Relaxed structures: InOBr

In InOBr, one In atom in 8 was replaced by Ge or Cd. All runs used one cell of 24 atoms, in which the atoms and the lattice relaxed.

Ge substituting for In in InOBr (Pmmn), 1 in 8, spin-polarized, relaxed in PBE+D3(BJ) (GPAW):
{"group": "Fmm2", "cell": {"a": 8.077, "b": 14.593, "c": 17.484}, "sites": [["Br", "8b", 0.25, 0.25, 0.2048], ["Br", "8c", 0, 0.1247, 0.0433], ["Br", "8c", 0, 0.1247, 0.5477], ["Br", "8d", 0.244, 0, 0.204], ["Ge", "4a", 0, 0, 0.9208], ["In", "4a", 0, 0, 0.4362], ["In", "8c", 0, 0.2491, 0.9362], ["In", "16e", 0.2474, 0.1247, 0.3166], ["O", "8b", 0.25, 0.25, 0.3925], ["O", "8c", 0, 0.1152, 0.8558], ["O", "8c", 0, 0.1241, 0.3592], ["O", "8d", 0.2433, 0, 0.8949]]}

Cd substituting for In in InOBr (Pmmn), 1 in 8, spin-polarized, relaxed in PBE+D3(BJ) (GPAW):
{"group": "Fmm2", "cell": {"a": 8.246, "b": 14.54, "c": 17.358}, "sites": [["Br", "8b", 0.25, 0.25, 0.2038], ["Br", "8c", 0, 0.1243, 0.5461], ["Br", "8c", 0, 0.13, 0.0495], ["Br", "8d", 0.2487, 0, 0.7028], ["Cd", "4a", 0, 0, 0.9382], ["In", "4a", 0, 0, 0.4303], ["In", "8c", 0, 0.2497, 0.9316], ["In", "16e", 0.2485, 0.1243, 0.8181], ["O", "8b", 0.25, 0.25, 0.3949], ["O", "8c", 0, 0.1272, 0.3546], ["O", "8c", 0, 0.1288, 0.8546], ["O", "8d", 0.2445, 0, 0.3919]]}
